Relaxed structures: SnSi7

One point defect at a time was put into SnSi7: Si vacancy (next to 3 Si); Sn vacancy. The perfect cell has 32 atoms. Its lattice was held, and the atoms relaxed.

A neutral Si vacancy (next to 3 Si) in SnSi7 (R3), 32-atom cell, relaxed in PBEsol (VASP):
{"group": "R3", "cell": {"a": 9.66, "c": 22.797}, "sites": [["Si", "3a", 0, 0, 0.1916], ["Si", "3a", 0, 0, 0.4405], ["Si", "3a", 0, 0, 0.6863], ["Si", "9b", 0.0349, 0.7519, 0.3198], ["Si", "9b", 0.035, 0.7739, 0.067], ["Si", "9b", 0.0393, 0.6122, 0.2363], ["Si", "9b", 0.0467, 0.6173, 0.4843], ["Si", "9b", 0.0914, 0.407, 0.607], ["Si", "9b", 0.0966, 0.4068, 0.8548], ["Si", "9b", 0.0997, 0.3988, 0.1021], ["Si", "9b", 0.1044, 0.4039, 0.3533], ["Sn", "3a", 0, 0, 0.0064], ["Sn", "3a", 0, 0, 0.3077], ["Sn", "3a", 0, 0, 0.5583], ["Sn", "3a", 0, 0, 0.8018]]}

A neutral Sn vacancy in SnSi7 (R3), 32-atom cell, spin-polarized, relaxed in PBEsol (VASP):
{"group": "R3", "cell": {"a": 9.66, "c": 22.797}, "sites": [["Si", "3a", 0, 0, 0.1861], ["Si", "3a", 0, 0, 0.4304], ["Si", "3a", 0, 0, 0.7531], ["Si", "3a", 0, 0, 0.9403], ["Si", "9b", 0.0315, 0.7478, 0.0657], ["Si", "9b", 0.0323, 0.7897, 0.8094], ["Si", "9b", 0.0368, 0.6126, 0.9804], ["Si", "9b", 0.0412, 0.6119, 0.2273], ["Si", "9b", 0.0949, 0.4036, 0.6037], ["Si", "9b", 0.1003, 0.3943, 0.8489], ["Si", "9b", 0.1043, 0.4022, 0.0994], ["Si", "9b", 0.1046, 0.4187, 0.3558], ["Sn", "3a", 0, 0, 0.0573], ["Sn", "3a", 0, 0, 0.3053], ["Sn", "3a", 0, 0, 0.5468]]}
